Relaxed structures: ZrCo2P2

In ZrCo2P2, every Zr atom was replaced by Ti or Ta. Each began in the structure of ZrCo2P2, and the atoms and the lattice relaxed within its symmetry.

ZrCo2P2 (P-3m1), relaxed in AM05 (VASP):
{"group": "P-3m1", "cell": {"a": 3.62, "c": 6.0}, "sites": [["Co", "2d", "1/3", "2/3", 0.3632], ["P", "2d", "1/3", "2/3", 0.7269], ["Zr", "1a", 0, 0, 0]]}

ZrCo2P2 (P-3m1), relaxed in vdW-DF3-opt2 (Quantum ESPRESSO):
{"group": "P-3m1", "cell": {"a": 3.648, "c": 6.029}, "sites": [["Co", "2d", "1/3", "2/3", 0.3627], ["P", "2d", "1/3", "2/3", 0.7275], ["Zr", "1a", 0, 0, 0]]}

ZrCo2P2 (P-3m1), relaxed in r2SCAN+rVV10 (our DFT code):
{"group": "P-3m1", "cell": {"a": 3.636, "c": 6.032}, "sites": [["Co", "2d", "1/3", "2/3", 0.3636], ["P", "2d", "1/3", "2/3", 0.7258], ["Zr", "1a", 0, 0, 0]]}

ZrCo2P2 (P-3m1), relaxed in HSE06 (our DFT code):
{"group": "P-3m1", "cell": {"a": 3.647, "c": 5.915}, "sites": [["Co", "2d", "1/3", "2/3", 0.3621], ["P", "2d", "1/3", "2/3", 0.7255], ["Zr", "1a", 0, 0, 0]]}

TiCo2P2 (P-3m1), relaxed in AM05 (VASP):
{"group": "P-3m1", "cell": {"a": 3.576, "c": 5.67}, "sites": [["Co", "2d", "1/3", "2/3", 0.3569], ["P", "2d", "1/3", "2/3", 0.7434], ["Ti", "1a", 0, 0, 0]]}

TiCo2P2 (P-3m1), relaxed in vdW-DF3-opt2 (Quantum ESPRESSO):
{"group": "P-3m1", "cell": {"a": 3.6, "c": 5.714}, "sites": [["Co", "2d", "1/3", "2/3", 0.357], ["P", "2d", "1/3", "2/3", 0.7435], ["Ti", "1a", 0, 0, 0]]}

TiCo2P2 (P-3m1), relaxed in r2SCAN+rVV10 (our DFT code):
{"group": "P-3m1", "cell": {"a": 3.585, "c": 5.717}, "sites": [["Co", "2d", "1/3", "2/3", 0.3578], ["P", "2d", "1/3", "2/3", 0.7417], ["Ti", "1a", 0, 0, 0]]}

TiCo2P2 (P-3m1), relaxed in HSE06 (our DFT code):
{"group": "P-3m1", "cell": {"a": 3.581, "c": 5.624}, "sites": [["Co", "2d", "1/3", "2/3", 0.3568], ["P", "2d", "1/3", "2/3", 0.742], ["Ti", "1a", 0, 0, 0]]}

TaCo2P2 (P-3m1), relaxed in AM05 (VASP):
{"group": "P-3m1", "cell": {"a": 3.57, "c": 5.782}, "sites": [["Co", "2d", "1/3", "2/3", 0.358], ["P", "2d", "1/3", "2/3", 0.7364], ["Ta", "1a", 0, 0, 0]]}

TaCo2P2 (P-3m1), relaxed in vdW-DF3-opt2 (Quantum ESPRESSO):
{"group": "P-3m1", "cell": {"a": 3.595, "c": 5.817}, "sites": [["Co", "2d", "1/3", "2/3", 0.358], ["P", "2d", "1/3", "2/3", 0.7368], ["Ta", "1a", 0, 0, 0]]}

TaCo2P2 (P-3m1), relaxed in r2SCAN+rVV10 (our DFT code):
{"group": "P-3m1", "cell": {"a": 3.578, "c": 5.805}, "sites": [["Co", "2d", "1/3", "2/3", 0.3588], ["P", "2d", "1/3", "2/3", 0.7362], ["Ta", "1a", 0, 0, 0]]}

TaCo2P2 (P-3m1), held on the lattice of ZrCo2P2, relaxed in r2SCAN (our DFT code):
{"group": "P-3m1", "cell": {"a": 3.645, "c": 6.044}, "sites": [["Co", "2d", "1/3", "2/3", 0.3602], ["P", "2d", "1/3", "2/3", 0.7348], ["Ta", "1a", 0, 0, 0]]}

TaCo2P2 (P-3m1), held on the lattice of ZrCo2P2, relaxed in PBEsol (our DFT code):
{"group": "P-3m1", "cell": {"a": 3.625, "c": 6.008}, "sites": [["Co", "2d", "1/3", "2/3", 0.3596], ["P", "2d", "1/3", "2/3", 0.7349], ["Ta", "1a", 0, 0, 0]]}

TaCo2P2 (P-3m1), held on the lattice of ZrCo2P2, relaxed in AM05 (VASP):
{"group": "P-3m1", "cell": {"a": 3.62, "c": 6.0}, "sites": [["Co", "2d", "1/3", "2/3", 0.3596], ["P", "2d", "1/3", "2/3", 0.7349], ["Ta", "1a", 0, 0, 0]]}

TaCo2P2 (P-3m1), held on the lattice of ZrCo2P2, relaxed in vdW-DF3-opt2 (Quantum ESPRESSO):
{"group": "P-3m1", "cell": {"a": 3.648, "c": 6.028}, "sites": [["Co", "2d", "1/3", "2/3", 0.3593], ["P", "2d", "1/3", "2/3", 0.7355], ["Ta", "1a", 0, 0, 0]]}

TaCo2P2 (P-3m1), held on the lattice of ZrCo2P2, relaxed in r2SCAN+rVV10 (our DFT code):
{"group": "P-3m1", "cell": {"a": 3.636, "c": 6.032}, "sites": [["Co", "2d", "1/3", "2/3", 0.3603], ["P", "2d", "1/3", "2/3", 0.7349], ["Ta", "1a", 0, 0, 0]]}

TaCo2P2 (P-3m1), held on the lattice of ZrCo2P2, relaxed in HSE06 (our DFT code):
{"group": "P-3m1", "cell": {"a": 3.647, "c": 5.914}, "sites": [["Co", "2d", "1/3", "2/3", 0.3604], ["P", "2d", "1/3", "2/3", 0.7347], ["Ta", "1a", 0, 0, 0]]}
